Relaxed structures: NiAl

In NiAl, one Al atom in 16 was replaced by Si or Hg. All runs used one cell of 32 atoms, in which the atoms and the lattice relaxed.

Si substituting for Al in NiAl (Pm-3m), 1 in 16, relaxed in PBE (VASP):
{"group": "Fm-3m", "cell": {"a": 11.55}, "sites": [["Al", "4a", 0, 0, 0], ["Al", "8c", 0.25, 0.25, 0.25], ["Al", "24d", 0, 0.25, 0.25], ["Al", "24e", 0, 0, 0.248], ["Ni", "32f", 0.1218, 0.1218, 0.3782], ["Ni", "32f", 0.1254, 0.1254, 0.1254], ["Si", "4b", 0, 0, 0.5]]}

Hg substituting for Al in NiAl (Pm-3m), 1 in 16, relaxed in PBE (VASP):
{"group": "Fm-3m", "cell": {"a": 11.649}, "sites": [["Al", "4a", 0, 0, 0], ["Al", "8c", 0.25, 0.25, 0.25], ["Al", "24d", 0, 0.25, 0.25], ["Al", "24e", 0, 0, 0.2496], ["Hg", "4b", 0, 0, 0.5], ["Ni", "32f", 0.1245, 0.1245, 0.1245], ["Ni", "32f", 0.1305, 0.1305, 0.3695]]}
